Relaxed structures: Zn2SnO4

One point defect at a time was put into Zn2SnO4: O vacancy; Zn vacancy; Zn-on-Sn antisite. The perfect cell has 28 atoms. Its lattice was held, and the atoms relaxed.

Zn2SnO4 (Fd-3m), relaxed in r2SCAN:
{"group": "Fd-3m", "origin": 2, "cell": {"a": 8.639}, "sites": [["O", "32e", 0.0069, 0.0069, 0.7431], ["Sn", "8a", 0.125, 0.125, 0.125], ["Zn", "16d", 0, 0, 0.5]]}

A neutral O vacancy in Zn2SnO4 (Fd-3m), 28-atom cell, relaxed in r2SCAN:
27
Lattice="0 -4.3196 -4.3196 0 -4.3196 4.3196 -8.6392 0 0" pbc="T T T"
Sn -4.451 -4.195 -4.195
O -7.603 -5.3 -3.301
O -1.076 -3.288 -3.288
Zn -7.707 -3.224 -3.224
Sn -6.498 -6.423 -2.103
Sn -2.213 -2.138 -2.138
O -1.103 -5.484 -1.165
O -7.439 -3.215 -1.188
O -5.418 -1.212 -1.212
Zn -3.231 -5.463 -1.143
Zn -7.506 -1.081 -1.081
O -0.964 -1.053 -1.053
O -7.603 -7.621 -0.98
O -5.344 -5.29 -0.97
O -3.323 -3.344 -1.038
Zn -5.377 -3.19 -0.953
Sn -8.604 -4.35 -0.031
O -3.323 -5.357 0.975
Zn -1.12 -1.091 1.045
O -7.439 -5.508 1.104
Zn -5.377 -5.272 1.13
O -5.372 -3.243 1.076
Zn -3.206 -3.238 1.082
O -1.074 -3.207 1.113
O -3.159 -1.182 1.074
O -3.159 -3.246 3.138
Zn -1.12 -3.275 3.228

A neutral O vacancy in Zn2SnO4 (Fd-3m), 28-atom cell, relaxed in PBE:
27
Lattice="0 -4.3781 -4.3781 0 -4.3781 4.3781 -8.7562 0 0" pbc="T T T"
Sn -4.496 -4.264 -4.264
O -7.7 -5.362 -3.345
Zn -7.827 -3.26 -3.26
O -1.095 -3.335 -3.335
Sn -2.243 -2.17 -2.17
Sn -6.589 -6.506 -2.128
O -1.116 -5.56 -1.182
Zn -3.274 -5.538 -1.16
O -7.542 -3.256 -1.204
O -5.504 -1.241 -1.241
O -3.375 -3.389 -1.057
Zn -7.608 -1.094 -1.094
O -0.98 -1.067 -1.067
O -7.7 -7.723 -0.984
O -5.415 -5.359 -0.981
Zn -5.457 -3.229 -0.954
Sn -8.719 -4.412 -0.034
O -3.375 -5.435 0.989
O -7.542 -5.582 1.122
Zn -5.457 -5.332 1.149
O -5.445 -3.281 1.097
Zn -3.24 -3.284 1.094
O -1.082 -3.253 1.126
O -3.191 -1.206 1.095
Zn -1.134 -1.11 1.059
O -3.191 -3.283 3.172
Zn -1.134 -3.319 3.268

A neutral Zn vacancy in Zn2SnO4 (Fd-3m), 28-atom cell, spin-polarized, relaxed in r2SCAN:
{"group": "P2/m", "cell": {"a": 6.109, "b": 6.109, "c": 8.639, "beta": 90.0}, "sites": [["O", "2m", 0.0276, 0, 0.2297], ["O", "2m", 0.4889, 0, 0.2511], ["O", "2n", 0.0057, 0.5, 0.249], ["O", "2n", 0.479, 0.5, 0.2363], ["O", "4o", 0.2521, 0.2711, 0.0085], ["O", "4o", 0.274, 0.2409, 0.4881], ["Sn", "2m", 0.2493, 0, 0.8817], ["Sn", "2n", 0.2636, 0.5, 0.6224], ["Zn", "1b", 0, 0.5, 0], ["Zn", "1e", 0.5, 0.5, 0], ["Zn", "1g", 0.5, 0, 0.5], ["Zn", "4o", 0.2392, 0.2464, 0.2559]]}

A neutral Zn vacancy in Zn2SnO4 (Fd-3m), 28-atom cell, spin-polarized, relaxed in PBE:
{"group": "P2/m", "cell": {"a": 6.192, "b": 6.192, "c": 8.756, "beta": 90.0}, "sites": [["O", "2m", 0.0265, 0, 0.2304], ["O", "2m", 0.489, 0, 0.2511], ["O", "2n", 0.0044, 0.5, 0.249], ["O", "2n", 0.4781, 0.5, 0.2365], ["O", "4o", 0.2518, 0.271, 0.0088], ["O", "4o", 0.2732, 0.2414, 0.4881], ["Sn", "2m", 0.2491, 0, 0.8818], ["Sn", "2n", 0.265, 0.5, 0.622], ["Zn", "1b", 0, 0.5, 0], ["Zn", "1e", 0.5, 0.5, 0], ["Zn", "1g", 0.5, 0, 0.5], ["Zn", "4o", 0.2379, 0.2466, 0.2564]]}

A neutral Zn-on-Sn antisite in Zn2SnO4 (Fd-3m), 28-atom cell, spin-polarized, relaxed in r2SCAN:
{"group": "P-4m2", "cell": {"a": 6.109, "c": 8.639}, "sites": [["O", "4j", 0, 0.2378, 0.8836], ["O", "4j", 0, 0.2662, 0.368], ["O", "4k", 0.2354, 0.5, 0.1308], ["O", "4k", 0.2699, 0.5, 0.62], ["Sn", "1b", 0.5, 0.5, 0], ["Sn", "2g", 0, 0.5, 0.7477], ["Zn", "1d", 0, 0, 0.5], ["Zn", "4j", 0, 0.2485, 0.1302], ["Zn", "4k", 0.2424, 0.5, 0.3768]]}
